Relaxed structures: NbMoO4

One point defect at a time was put into NbMoO4: O vacancy (next to 1 Mo and 2 Nb); O vacancy (next to 2 Mo and 1 Nb); Nb-on-Mo antisite. The perfect cell has 30 atoms. Its lattice was held, and the atoms relaxed.

NbMoO4 (I-4m2), relaxed in r2SCAN:
{"group": "I-4m2", "cell": {"a": 3.979, "c": 8.539}, "sites": [["Mo", "2d", 0, 0.5, 0.75], ["Nb", "2a", 0, 0, 0], ["O", "4e", 0, 0, 0.2484], ["O", "4f", 0, 0.5, 0.5015]]}

NbMoO4 (I-4m2), relaxed in PBEsol:
{"group": "I-4m2", "cell": {"a": 3.968, "c": 8.452}, "sites": [["Mo", "2d", 0, 0.5, 0.75], ["Nb", "2a", 0, 0, 0], ["O", "4e", 0, 0, 0.2502], ["O", "4f", 0, 0.5, 0.5006]]}

NbMoO4 (I-4m2), relaxed in r2SCAN+rVV10:
{"group": "I-4m2", "cell": {"a": 3.973, "c": 8.487}, "sites": [["Mo", "2d", 0, 0.5, 0.75], ["Nb", "2a", 0, 0, 0], ["O", "4e", 0, 0, 0.2497], ["O", "4f", 0, 0.5, 0.5003]]}

A neutral O vacancy (next to 1 Mo and 2 Nb) in NbMoO4 (I-4m2), 30-atom cell, relaxed in r2SCAN:
29
Lattice="-1.9897 5.9691 -4.2697 5.9691 1.9897 4.2697 5.9691 1.9897 -4.2697" pbc="T T T"
O 3.945 7.887 -6.404
Mo 3.893 5.894 -6.337
O -0.028 5.965 -4.431
O 5.919 3.978 -4.287
Nb 2.068 5.996 -4.342
Nb 5.969 5.969 -4.304
O 6.02 7.96 -4.287
Nb 6.019 2.009 -4.159
O 2.072 3.975 -4.164
O 7.924 5.939 -4.231
O 4.015 5.999 -4.231
Mo 6.063 3.947 -2.212
O 5.969 5.969 -2.229
Mo 5.875 7.992 -2.212
O 2.024 2.061 -2.134
O 0 3.979 -2.051
O 4.077 3.982 -2.138
O 7.971 3.951 -2.115
Mo 2.076 4.054 -2.068
O 2.021 5.973 -2.119
O 9.918 5.965 -2.119
O 7.861 7.956 -2.138
O 5.997 3.984 -0.162
O 3.979 1.99 -0.064
Nb 3.901 3.952 -0.073
Nb 7.909 3.96 0.111
O 3.897 5.973 0.106
Mo 3.979 1.99 2.196
O 5.956 2.018 2.154

A neutral O vacancy (next to 1 Mo and 2 Nb) in NbMoO4 (I-4m2), 30-atom cell, relaxed in PBEsol:
29
Lattice="-1.9839 5.9516 -4.2261 5.9516 1.9839 4.2261 5.9516 1.9839 -4.2261" pbc="T T T"
Nb 4.005 7.917 -8.357
Mo 3.911 5.908 -6.319
O -0.024 5.931 -4.321
Nb 2.045 5.973 -4.273
Nb 5.952 5.952 -4.254
O 5.907 3.942 -4.219
O 2.043 3.969 -4.201
O 7.907 5.927 -4.197
O 3.997 5.976 -4.197
O 5.996 7.961 -4.219
O 2.022 1.997 -2.108
O 5.914 1.971 -2.108
O 0 3.968 -2.074
Mo 2.041 4.011 -2.093
O 4.02 3.979 -2.148
Mo 6 3.991 -2.14
O 7.943 3.963 -2.082
O 9.907 5.937 -2.105
O 1.997 5.966 -2.105
O 5.952 5.952 -2.121
Mo 5.904 7.913 -2.14
O 7.883 7.924 -2.148
O 3.968 1.984 -0.072
O 5.976 3.988 -0.095
Nb 3.906 3.946 -0.047
O 3.908 5.95 0.025
Nb 7.898 3.986 0.095
O 5.944 1.988 2.144
Mo 3.968 1.984 2.157

A neutral O vacancy (next to 1 Mo and 2 Nb) in NbMoO4 (I-4m2), 30-atom cell, relaxed in r2SCAN+rVV10:
29
Lattice="-1.9866 5.9597 -4.2436 5.9597 1.9866 4.2436 5.9597 1.9866 -4.2436" pbc="T T T"
O 3.935 7.887 -6.351
Mo 3.892 5.894 -6.309
O -0.03 5.953 -4.382
O 5.914 3.969 -4.266
Nb 2.058 5.986 -4.306
Nb 5.96 5.96 -4.277
O 6.005 7.95 -4.266
O 2.062 3.969 -4.165
O 7.913 5.933 -4.198
O 4.006 5.986 -4.198
Nb 5.998 2 -4.136
Mo 6.041 3.95 -2.187
O 5.96 5.96 -2.19
Mo 5.879 7.969 -2.187
O 2.025 2.046 -2.108
O 7.956 3.948 -2.104
O 0 3.973 -2.057
Mo 2.067 4.038 -2.065
O 4.061 3.976 -2.143
O 2.015 5.964 -2.103
O 9.905 5.955 -2.103
O 7.858 7.943 -2.143
O 3.973 1.987 -0.073
Nb 3.902 3.947 -0.063
O 5.99 3.98 -0.138
Nb 7.908 3.96 0.108
O 3.897 5.964 0.079
O 5.95 2.012 2.139
Mo 3.973 1.987 2.179

A neutral O vacancy (next to 2 Mo and 1 Nb) in NbMoO4 (I-4m2), 30-atom cell, relaxed in r2SCAN:
29
Lattice="-1.9897 5.9691 -4.2697 5.9691 1.9897 4.2697 5.9691 1.9897 -4.2697" pbc="T T T"
Mo 4.07 5.988 -6.378
O 5.951 3.962 -4.286
Nb 5.914 5.927 -4.32
O 0.007 5.98 -4.308
O 3.929 5.964 -4.283
O 1.99 3.979 -4.235
Nb 1.933 5.94 -4.186
O 5.91 7.952 -4.222
O 5.969 1.99 -2.152
O 0.053 4.008 -2.176
O 3.926 3.951 -2.176
O 5.909 5.957 -2.178
O 10.009 5.981 -2.178
Mo 6.007 7.911 -2.209
O 1.94 1.94 -2.13
Mo 1.99 3.979 -2.124
Mo 5.878 3.96 -2.108
O 2.039 6.019 -2.13
O 7.973 4.003 -1.95
O 7.944 7.935 -1.95
O 1.99 3.979 -0.063
Nb 4.035 4.022 -0.051
O 4.039 1.997 0.047
O 6.02 3.984 -0.013
O 9.941 3.969 -0.039
O 3.997 5.986 -0.017
Nb 8.016 4.008 0.084
Mo 3.941 2.037 2.061
Nb 5.969 1.99 4.164

A neutral O vacancy (next to 2 Mo and 1 Nb) in NbMoO4 (I-4m2), 30-atom cell, relaxed in PBEsol:
29
Lattice="-1.9839 5.9516 -4.2261 5.9516 1.9839 4.2261 5.9516 1.9839 -4.2261" pbc="T T T"
Mo 4.014 5.953 -6.32
Nb 5.952 1.984 -4.22
O 5.945 3.961 -4.234
Nb 1.947 5.938 -4.213
O 3.953 5.948 -4.234
Nb 5.941 5.925 -4.23
O -0.009 5.961 -4.239
O 5.931 7.931 -4.202
O 1.955 1.963 -2.11
O 5.952 1.984 -2.089
O 3.952 3.95 -2.134
O 0.016 3.986 -2.134
Mo 1.984 3.968 -2.116
Mo 5.905 3.966 -2.094
O 7.904 3.992 -2.085
O 9.962 5.933 -2.12
O 2.013 5.972 -2.11
O 5.909 5.97 -2.12
Mo 6.009 7.937 -2.144
O 7.967 7.912 -2.085
O 3.988 1.989 0.024
O 1.984 3.968 -0.013
Nb 3.978 3.994 -0.004
O 5.966 3.972 -0.008
Nb 7.973 3.981 0.013
O 9.929 3.959 -0.013
O 3.974 5.958 -0.008
O 7.935 5.952 -0.004
Mo 3.91 1.982 2.082

A neutral O vacancy (next to 2 Mo and 1 Nb) in NbMoO4 (I-4m2), 30-atom cell, relaxed in r2SCAN+rVV10:
29
Lattice="-1.9866 5.9597 -4.2436 5.9597 1.9866 4.2436 5.9597 1.9866 -4.2436" pbc="T T T"
Mo 4.06 5.976 -6.337
O 5.942 3.956 -4.264
Nb 5.909 5.92 -4.285
O 0.008 5.972 -4.273
O 1.987 3.973 -4.228
Nb 1.935 5.931 -4.173
O 3.927 5.957 -4.239
O 5.902 7.941 -4.209
O 3.922 3.946 -2.169
O 0.052 4 -2.169
Mo 5.991 7.901 -2.192
O 1.941 1.938 -2.113
O 5.96 1.987 -2.128
Mo 1.987 3.973 -2.117
Mo 5.873 3.957 -2.093
O 5.901 5.949 -2.145
O 2.032 6.008 -2.113
O 9.991 5.971 -2.145
O 7.957 3.998 -1.967
O 7.936 7.922 -1.967
O 1.987 3.973 -0.051
O 4.03 1.992 0.034
Nb 4.023 4.013 -0.041
O 6.006 3.975 0.005
O 9.925 3.961 -0.03
O 3.991 5.976 -0.021
Nb 7.998 4.002 0.07
Mo 3.942 2.032 2.051
Nb 5.96 1.987 4.145

A neutral Nb-on-Mo antisite in NbMoO4 (I-4m2), 30-atom cell, relaxed in r2SCAN:
{"group": "I-4", "cell": {"a": 8.898, "c": 8.539}, "sites": [["Mo", "8g", 0.0948, 0.8054, 0.7437], ["Nb", "2a", 0, 0, 0], ["Nb", "2c", 0, 0.5, 0.25], ["Nb", "8g", 0.1007, 0.2924, 0.5127], ["O", "4e", 0, 0, 0.256], ["O", "4f", 0, 0.5, 0.0129], ["O", "8g", 0.0975, 0.3016, 0.2647], ["O", "8g", 0.0986, 0.8006, 0.4933], ["O", "8g", 0.1014, 0.7983, 0.9911], ["O", "8g", 0.1066, 0.3031, 0.7536]]}

A neutral Nb-on-Mo antisite in NbMoO4 (I-4m2), 30-atom cell, relaxed in PBEsol:
{"group": "I-4", "cell": {"a": 8.872, "c": 8.452}, "sites": [["Mo", "8g", 0.0968, 0.8038, 0.7452], ["Nb", "2a", 0, 0, 0], ["Nb", "2c", 0, 0.5, 0.25], ["Nb", "8g", 0.1019, 0.294, 0.5073], ["O", "4e", 0, 0, 0.2556], ["O", "4f", 0, 0.5, 0.0079], ["O", "8g", 0.0974, 0.7997, 0.4939], ["O", "8g", 0.0988, 0.3005, 0.2573], ["O", "8g", 0.1016, 0.7994, 0.9944], ["O", "8g", 0.1048, 0.3019, 0.7529]]}

A neutral Nb-on-Mo antisite in NbMoO4 (I-4m2), 30-atom cell, relaxed in r2SCAN+rVV10:
{"group": "I-4", "cell": {"a": 8.884, "c": 8.487}, "sites": [["Mo", "8g", 0.0954, 0.8051, 0.744], ["Nb", "2a", 0, 0, 0], ["Nb", "2c", 0, 0.5, 0.25], ["Nb", "8g", 0.1012, 0.2927, 0.5113], ["O", "4e", 0, 0, 0.2566], ["O", "4f", 0, 0.5, 0.0109], ["O", "8g", 0.0979, 0.3014, 0.2619], ["O", "8g", 0.0981, 0.8002, 0.4923], ["O", "8g", 0.1014, 0.7985, 0.993], ["O", "8g", 0.1062, 0.3028, 0.7541]]}
